Tetragonal Tb2MnAl12 from first principles

The starting structure is that of Ce2NiGa12 (P4/nbm), with Ce replaced by Tb, Ni replaced by Mn, and Ga replaced by Al.

Method
VASP relaxed the atoms and the lattice in PBE, with PBE PAW potentials (Al, Mn_pv, Tb_3), a 520 eV cutoff, Gaussian smearing of 0.1 eV and 5×5×2 k-points along the computed cell's own vectors. The spins are collinear and spin–orbit coupling is left out, so no moment has an orbital part. An atom's moment is the part within a sphere round it, so the atoms' moments needn't add up to the cell's. In a test, such moments on V to Ni lay typically 0.2 to 0.4 μB from measured ordered moments. In a test, a search of spin orders like the one below ended with antiparallel spins for three in four known antiferromagnets, and with parallel ones for seven in eight ferromagnets.

Computing times, on virtual CPUs of a shared server
Method | k-points | Work | Runs | Total CPU time
PBE (VASP) | 5×5×2 | 1 cell of 30 atoms, relaxed | 4 | 2.3 h
A total includes any relaxation, mostly from another method's geometry, and further runs for band edges, spin states, other properties or references, whose cells and meshes can differ.

The 4f electrons of Tb are frozen in the core, as in Tb³⁺, so no computed moment includes theirs. By Hund's rules the free ion has 9 μB, from spin and orbit together, and a crystal's field can lower that. The PBE formation energy is against the pure elements, each relaxed by the same method, and has no fitted corrections. In a test on known compounds, such values lay typically 0.05 eV per atom from measured enthalpies, and over 0.18 in one case of ten. It doesn't show whether the crystal is stable against other compounds.

Results
Property | Method and value
Net spin moment of the 30-atom cell, without the 4f electrons of Tb | PBE gives 4.60 μB
Formation energy | PBE gives −0.194 eV/atom
Volume | PBE gives 19.09 Å³ per atom

In PBE the state given has parallel spins, and no gap or one of under 0.1 eV. Its spins started with sizes of 4 μB on Mn. The crystal was first relaxed from a start with parallel spins, and one other pattern of signs was then tried at that geometry. The first state is the one given. The other had antiparallel spins that cancel, and lay 92 meV per atom of Mn above it. An order that wasn't tried may lie lower. The relaxation kept the symmetry of the atoms and their starting spins. Any distortions of under 0.02 Å were then averaged out.

Structure
The crystal is tetragonal, P4/nbm (No. 125, origin choice 1), with a = 5.897 Å, c = 16.468 Å. These and the sites are of the conventional cell, and the computed one has 30 atoms.

Element | Site | Position | Spin moment in PBE, without the 4f electrons of Tb (μB)
Al | 8m | 0.1700, 0.3300, 0.4315 | 0.00
Al | 4g | 0, 0, 0.3402 | 0.00
Al | 8m | 0.2502, 0.2498, 0.0870 | −0.02
Al | 4g | 0, 0, 0.1888 | 0.01
Mn | 2c | 0, 1/2, 0 | 2.24
Tb | 4h | 0, 1/2, 0.2498 | −0.02